Computed properties of ScInB2O6 (R32)

This crystal was derived from ScBO3 (R-3c) by making a 2 + 2 superlattice of Sc and In (0001) planes.

How was it computed?
The geometry is from PBEsol (VASP, 520 eV cutoff) under symmetry constraints. Values from the machine-learned potential MACE-MPA-0 follow a separate relaxation.

Computing times, on virtual CPUs of a shared server
Method | k-points | One run
PBEsol (VASP) | 5×5×5 | 4.5 min on 1 CPU
MACE-MPA-0 | n/a | 1.1 s on 1 CPU
One run is the wall time to compute the 20-atom cell from scratch, at fixed geometry with those k-points, plus any analysis of its bands, orbitals and charges, which differs between methods.

Where are the atoms?
data_ScInB2O6
_symmetry_space_group_name_H-M 'R32'
_symmetry_Int_Tables_number 155
_cell_length_a 4.812
_cell_length_b 4.812
_cell_length_c 30.646
_cell_angle_alpha 90
_cell_angle_beta 90
_cell_angle_gamma 120
loop_
_atom_site_label
_atom_site_fract_x
_atom_site_fract_y
_atom_site_fract_z
B1 0 0 0.2491
B2 0 0 0
B3 0 0 0.5
O1 0.3737 0.322 0.0844
O2 0 0.2869 0
O3 0 0.2881 0.5
In1 0 0 0.376
Sc1 0 0 0.1259

Sc has 6 O at 2.11 to 2.13 Å; In has 6 O at 2.16 to 2.18 Å; B has 3 O at 1.38 to 1.39 Å.

What is known of its stability?
At 0 K, MACE-MPA-0 finds no imaginary vibration in a supercell of 80 atoms.

What does the calculation predict?
Property | PBEsol | MACE-MPA-0
Band gap (eV) | 3.65 | n/a
Formation energy (eV/atom) | −2.623 | −2.696
Volume per atom (Å³) | 10.24 | 10.60
Bulk modulus (GPa) | n/a | 150
Harmonic-mean electron mass (m_e) | 0.623 | n/a

In PBEsol the gap is indirect; the valence edge is mainly O p; the conduction edge is mainly In s and O s.